Relaxed structures: AgFeS2O8

One point defect at a time was put into AgFeS2O8: Ag-on-S antisite; O interstitial. The perfect cell has 36 atoms. Its lattice was held, and the atoms relaxed.

AgFeS2O8 (C2/m), spin-polarized, not the ground state, relaxed in HSE06:
{"group": "C2/m", "cell": {"a": 8.239, "b": 5.194, "c": 7.691, "beta": 93.83}, "sites": [["Ag", "2a", 0, 0, 0], ["Fe", "2c", 0, 0, 0.5], ["O", "4i", 0.2252, 0, 0.4319], ["O", "4i", 0.2393, 0.5, 0.88], ["O", "8j", 0.0548, 0.2688, 0.6843], ["S", "4i", 0.1602, 0.5, 0.7069]]}

A neutral O interstitial in AgFeS2O8 (C2/m), 36-atom cell, spin-polarized, not the ground state, relaxed in HSE06:
37
Lattice="8.2265 0 0.4523 -4.022 2.5968 7.4646 -4.1132 -7.7904 -0.2261" pbc="T T T"
O -2.116 -4.949 0.777
O 2.066 -2.636 0.958
O 6.02 0.042 1.176
O -3.44 -6.525 2.022
S -2.749 -5.222 2.049
S 1.403 -2.695 2.24
O -3.756 -4.158 2.318
O 0.604 -3.947 2.325
O 0.471 -1.549 2.364
O 0.433 -6.684 2.479
S 5.468 -0.038 2.505
O 4.677 -1.291 2.623
O -1.745 -0.002 3.117
O -1.787 -5.214 3.164
O 2.328 -2.667 3.383
Fe 0.143 -0.04 3.736
Fe 0.037 -5.233 3.786
Fe 4.186 -2.613 4.015
O -2.199 -2.652 4.172
O 2.091 -0.15 4.267
O 1.909 -5.189 4.514
O 0.242 1.359 5.017
O -4.629 -3.873 5.137
O -0.326 -3.784 5.097
O -0.401 -1.391 5.158
S -5.651 -4.899 5.324
S -1.223 -2.623 5.275
O 3.893 -1.197 5.401
O 3.723 1.197 5.432
S 2.928 -0.066 5.466
O -0.792 1.56 5.952
O -6.486 -4.665 6.456
O -1.836 -2.659 6.579
O 2.227 -0.112 6.726
Ag -3.962 -2.556 7.459
Ag -4.206 1.984 7.453
Ag 0.169 -0.554 7.663

A neutral O interstitial in AgFeS2O8 (C2/m), 36-atom cell, spin-polarized, not the ground state, relaxed in PBEsol:
37
Lattice="8.1588 0 0.3596 -4.0627 2.6071 7.1168 -4.0794 -7.8213 -0.1798" pbc="T T T"
Ag 4.167 -3.128 0.194
O -2.143 -4.945 0.62
O 2.033 -2.623 0.768
O 5.907 -0.008 0.895
O -3.496 -6.559 1.842
S -2.798 -5.246 1.893
S 1.331 -2.703 2.044
O 0.525 -3.975 2.1
O 0.353 -6.681 2.213
O -3.823 -4.169 2.155
O 0.376 -1.552 2.155
S 5.339 -0.042 2.236
O 4.513 -1.291 2.375
O -1.843 -5.239 3.035
O -1.809 -0.004 2.968
O 2.224 -2.685 3.23
Fe 0.087 -0.047 3.533
Fe 0 -5.259 3.587
Fe 4.105 -2.626 3.781
O -2.191 -2.655 3.963
O 2.078 -0.148 3.985
O 1.905 -5.219 4.26
O 0.285 1.346 4.797
O -0.316 -3.813 4.928
O -4.343 -1.248 4.866
O -4.56 -3.9 5.022
O -0.387 -1.39 4.989
S -1.223 -2.638 5.094
S -5.594 -4.942 5.183
S 2.882 -0.065 5.223
O 3.749 1.176 5.173
O -0.75 1.527 5.761
O -6.431 -4.743 6.341
O -1.858 -2.674 6.405
O 2.146 -0.03 6.48
Ag -4.016 -2.515 7.097
Ag -4.26 2.072 7.089

A neutral O interstitial in AgFeS2O8 (C2/m), 36-atom cell, spin-polarized, not the ground state, relaxed in r2SCAN:
37
Lattice="8.0876 0 0.1482 -4.2148 2.6046 7.1876 -4.0438 -7.8139 -0.0741" pbc="T T T"
Ag 4.16 -3.007 0.108
O -2.314 -4.921 0.679
O 1.877 -2.648 0.725
O 5.672 -0.051 0.718
O -3.599 -6.566 1.905
S -2.921 -5.246 1.953
S 1.187 -2.697 1.993
O 0.375 -3.96 2.078
O 0.247 -1.552 2.118
S 5.151 -0.064 2.068
O 0.217 -6.693 2.173
O 4.329 -1.303 2.242
O -3.947 -4.205 2.284
O -1.906 -0.017 2.977
O -1.941 -5.256 3.063
O 2.079 -2.688 3.174
Fe -4.12 -2.642 3.526
Fe 0.01 -0.065 3.508
Fe -0.084 -5.265 3.553
O 1.993 -0.161 3.916
O -2.239 -2.675 3.991
O 1.812 -5.228 4.215
O 0.222 1.353 4.757
O -0.357 -3.814 4.913
O -4.323 -1.235 4.945
O -0.438 -1.403 4.97
O 3.662 1.173 5.05
S -1.26 -2.645 5.104
S 2.82 -0.068 5.131
O -4.589 -3.909 5.151
S -5.603 -4.96 5.337
O -0.783 1.512 5.764
O -1.864 -2.689 6.415
O 2.119 -0.064 6.393
O -6.406 -4.78 6.506
Ag -4.17 -2.491 7.165
Ag 3.593 2.371 7.258
